Crystal record: Nb5Ni4P4 (I4/m)

The starting structure is Materials Project mp-10430.

Method
VASP relaxed the atoms and the lattice in PBE, with PBE PAW potentials (P, Ni_pv, Nb_pv), a 520 eV cutoff, Gaussian smearing of 0.1 eV and 8×8×8 k-points along the computed cell's own vectors. The spins are collinear and spin–orbit coupling is left out, so no moment has an orbital part. An atom's moment is the part within a sphere round it, so the atoms' moments needn't add up to the cell's.

Computing times, on virtual CPUs of a shared server
Method | k-points | Work | Runs | Total CPU time
PBE (VASP) | 8×8×8 | 1 cell of 13 atoms, relaxed | 6 | 10 h
A total includes any relaxation, mostly from another method's geometry, and further runs for band edges, spin states, other properties or references, whose cells and meshes can differ.

The PBE formation energy is against the pure elements, each relaxed by the same method, and has no fitted corrections. In a test on known compounds, such values lay typically 0.05 eV per atom from measured enthalpies, and over 0.18 in one case of ten. It doesn't show whether the crystal is stable against other compounds.

Structure
The crystal is tetragonal (I4/m). Its 13-atom cell in fractional coordinates:
a, b, c = 3.534, 7.282, 7.282 Å; α, β, γ = 93.38°, 104.04°, 75.96°
P 0.2403 0.3152 0.7959
P 0.4444 0.7959 0.6848
P 0.5556 0.2041 0.3152
P 0.7597 0.6848 0.2041
Ni 0.3904 0.5249 0.3056
Ni 0.6096 0.4751 0.6944
Ni 0.9152 0.6944 0.5249
Ni 0.0848 0.3056 0.4751
Nb 0.1307 0.6747 0.9361
Nb 0.1946 0.9361 0.3253
Nb 0.8054 0.0639 0.6747
Nb 0.8693 0.3253 0.0639
Nb 0.5 0 0

Spin moments in μB, in the same order of atoms:
PBE: 0.00 0.00 0.00 0.00 0.00 0.00 0.00 0.00 0.00 0.00 0.00 0.00 0.00

Results
Net spin moment of the 13-atom cell: PBE gives 0.00 μB
Formation energy: PBE gives −0.860 eV/atom
Volume: PBE gives 13.57 Å³ per atom

In PBE the state given has no atom with a moment of 0.1 μB or more, and no gap or one of under 0.1 eV. Its spins started with sizes of 1.5 μB on Ni. The crystal was first relaxed from a start with parallel spins, and two other patterns of signs were then tried at that geometry. Both ended with much the same moments as the first. An order that wasn't tried may lie lower. The relaxation kept the symmetry of the atoms and their starting spins. Any distortions of under 0.02 Å were then averaged out.

Experiment
The measured lattice constant a is 9.9304 Å (Charki et al., 1999), while PBE gives 9.990 Å. The measured lattice constant c is 3.5243 Å (Charki et al., 1999), while PBE gives 3.534 Å.